Relaxed structures: Pb5C4Ge

Hydrostatic pressure was applied to Pb5C4Ge. The atoms and the lattice relaxed at each pressure.

Pb5C4Ge (P3m1), unstable to distortion according to a learned potential, relaxed in r2SCAN (VASP):
{"group": "P3m1", "cell": {"a": 3.853, "c": 16.386}, "sites": [["C", "1b", "1/3", "2/3", 0.5695], ["C", "1b", "1/3", "2/3", 0.9432], ["C", "1c", "2/3", "1/3", 0.1289], ["C", "1c", "2/3", "1/3", 0.7571], ["Ge", "1a", 0, 0, 0.3433], ["Pb", "1a", 0, 0, 0.1727], ["Pb", "1b", "1/3", "2/3", 0.4308], ["Pb", "1b", "1/3", "2/3", 0.8016], ["Pb", "1c", "2/3", "1/3", 0.6159], ["Pb", "1c", "2/3", "1/3", 0.9868]]}

Pb5C4Ge (P3m1), at 1 GPa, relaxed in r2SCAN (VASP):
{"group": "P3m1", "cell": {"a": 3.836, "c": 16.313}, "sites": [["C", "1b", "1/3", "2/3", 0.5695], ["C", "1b", "1/3", "2/3", 0.9434], ["C", "1c", "2/3", "1/3", 0.1291], ["C", "1c", "2/3", "1/3", 0.7571], ["Ge", "1a", 0, 0, 0.343], ["Pb", "1a", 0, 0, 0.173], ["Pb", "1b", "1/3", "2/3", 0.4306], ["Pb", "1b", "1/3", "2/3", 0.8017], ["Pb", "1c", "2/3", "1/3", 0.6158], ["Pb", "1c", "2/3", "1/3", 0.9869]]}

Pb5C4Ge (P3m1), at 1 GPa, relaxed in PBEsol (VASP):
{"group": "P3m1", "cell": {"a": 3.799, "c": 16.337}, "sites": [["C", "1b", "1/3", "2/3", 0.5711], ["C", "1b", "1/3", "2/3", 0.9426], ["C", "1c", "2/3", "1/3", 0.1273], ["C", "1c", "2/3", "1/3", 0.7576], ["Ge", "1a", 0, 0, 0.3415], ["Pb", "1a", 0, 0, 0.1712], ["Pb", "1b", "1/3", "2/3", 0.4331], ["Pb", "1b", "1/3", "2/3", 0.802], ["Pb", "1c", "2/3", "1/3", 0.6174], ["Pb", "1c", "2/3", "1/3", 0.9861]]}

Pb5C4Ge (P3m1), at 2 GPa, relaxed in r2SCAN (VASP):
{"group": "P3m1", "cell": {"a": 3.821, "c": 16.243}, "sites": [["C", "1b", "1/3", "2/3", 0.5694], ["C", "1b", "1/3", "2/3", 0.9435], ["C", "1c", "2/3", "1/3", 0.1294], ["C", "1c", "2/3", "1/3", 0.7571], ["Ge", "1a", 0, 0, 0.3427], ["Pb", "1a", 0, 0, 0.1732], ["Pb", "1b", "1/3", "2/3", 0.4303], ["Pb", "1b", "1/3", "2/3", 0.8017], ["Pb", "1c", "2/3", "1/3", 0.6157], ["Pb", "1c", "2/3", "1/3", 0.987]]}

Pb5C4Ge (P3m1), at 2 GPa, relaxed in PBEsol (VASP):
{"group": "P3m1", "cell": {"a": 3.784, "c": 16.268}, "sites": [["C", "1b", "1/3", "2/3", 0.571], ["C", "1b", "1/3", "2/3", 0.9428], ["C", "1c", "2/3", "1/3", 0.1276], ["C", "1c", "2/3", "1/3", 0.7576], ["Ge", "1a", 0, 0, 0.3412], ["Pb", "1a", 0, 0, 0.1715], ["Pb", "1b", "1/3", "2/3", 0.4328], ["Pb", "1b", "1/3", "2/3", 0.802], ["Pb", "1c", "2/3", "1/3", 0.6173], ["Pb", "1c", "2/3", "1/3", 0.9863]]}

Pb5C4Ge (P3m1), at 3 GPa, relaxed in r2SCAN (VASP):
{"group": "P3m1", "cell": {"a": 3.806, "c": 16.176}, "sites": [["C", "1b", "1/3", "2/3", 0.5694], ["C", "1b", "1/3", "2/3", 0.9436], ["C", "1c", "2/3", "1/3", 0.1295], ["C", "1c", "2/3", "1/3", 0.7571], ["Ge", "1a", 0, 0, 0.3425], ["Pb", "1a", 0, 0, 0.1734], ["Pb", "1b", "1/3", "2/3", 0.43], ["Pb", "1b", "1/3", "2/3", 0.8017], ["Pb", "1c", "2/3", "1/3", 0.6156], ["Pb", "1c", "2/3", "1/3", 0.9871]]}

Pb5C4Ge (P3m1), at 3 GPa, relaxed in PBEsol (VASP):
{"group": "P3m1", "cell": {"a": 3.769, "c": 16.209}, "sites": [["C", "1b", "1/3", "2/3", 0.5709], ["C", "1b", "1/3", "2/3", 0.9428], ["C", "1c", "2/3", "1/3", 0.1277], ["C", "1c", "2/3", "1/3", 0.7576], ["Ge", "1a", 0, 0, 0.3409], ["Pb", "1a", 0, 0, 0.1717], ["Pb", "1b", "1/3", "2/3", 0.4326], ["Pb", "1b", "1/3", "2/3", 0.8021], ["Pb", "1c", "2/3", "1/3", 0.6173], ["Pb", "1c", "2/3", "1/3", 0.9864]]}
